Crystal record: Y3Rh2Au (P4/mmm)

This crystal was modelled from Y3Ru2Au (P4/mmm) by replacing Ru by Rh.

The geometry is from PBEsol (our DFT code, 420 eV cutoff) under symmetry constraints. Values from the hybrid HSE06 (our DFT code), the machine-learned potential PET-OMat-S and the hybrid HSEsol (our DFT code) follow a separate relaxation.

Computing times, on virtual CPUs of a shared AMD EPYC server
Method | k-points | One run
PBEsol (our DFT code) | 12×12×4 | 37 s on 1 CPU
r2SCAN (VASP) | 12×12×4 | not given
HSE06 (our DFT code) | 10×10×3 | 26 s on 6 CPUs
HSEsol (our DFT code) | 10×10×3 | 47 s on 4 CPUs
PET-OMat-S | n/a | under 1 s on 1 CPU
PBEsol+DMFT (w2dynamics) | 12×12×4 | not given
One run is the wall time to compute the 6-atom cell from scratch, at fixed geometry with those k-points, plus any analysis of its bands, orbitals and charges, which differs between methods. DMFT's k-points and times are for primitive cells, which can have fewer atoms, and one run covers its bands and all the iterations of its loop.

HSE06 tends to make a metal's bands too wide and its moments too large, so a GGA is often nearer to measurement. HSEsol tends to make a metal's bands too wide and its moments too large, so a GGA is often nearer to measurement. HSEsol is HSE06's screened hybrid on PBEsol in place of PBE. The density of states is a broadened average over interpolated bands, and can be 20% or more from the value at the Fermi level itself.

The crystal is tetragonal (P4/mmm). Its primitive cell in extended XYZ format, in Å:
6
Lattice="3.411 0 0 0 3.411 0 0 0 10.5154" pbc="T T T"
Y 0 0 0
Y 0 0 3.363
Y 0 0 7.153
Rh 1.705 1.705 1.705
Rh 1.705 1.705 8.81
Au 1.705 1.705 5.258

At 0 K, PBEsol finds no imaginary vibration at the zone centre.

Formation energy (eV/atom): PBEsol gives −0.822, HSE06 gives −0.979, PET-OMat-S gives −0.862
Volume per atom (Å³): PBEsol gives 20.39, HSE06 gives 20.96, PET-OMat-S gives 21.23, HSEsol gives 20.35
Bulk modulus (GPa): PBEsol gives 111, PET-OMat-S gives 98
Density of states at E_F (states/eV per atom): PBEsol gives 0.55, HSE06 gives 0.48, HSEsol gives 0.48
Shear modulus (GPa): PBEsol gives 28, PET-OMat-S gives 37
Debye temperature from elasticity (K): PBEsol gives 215, PET-OMat-S gives 247
Highest phonon at Γ (cm⁻¹): PBEsol gives 192, PET-OMat-S gives 195

It has no band gap in PBEsol, and the states at the Fermi level are mainly Y d and Rh d. It has none in HSE06 or HSEsol either. With 16×16×5 k-points in place of 12×12×4, PBEsol gives a density of states at E_F of 0.60 states/eV per atom. Dynamical mean-field theory (PBEsol+DMFT in w2dynamics; U = 4.5 eV and J = 0.67 eV on Rh d) describes the paramagnet at 600 K. Such results depend on U and J. The paramagnet is a Fermi liquid. It has a mass enhancement of 1.0 and no large unscreened d moment.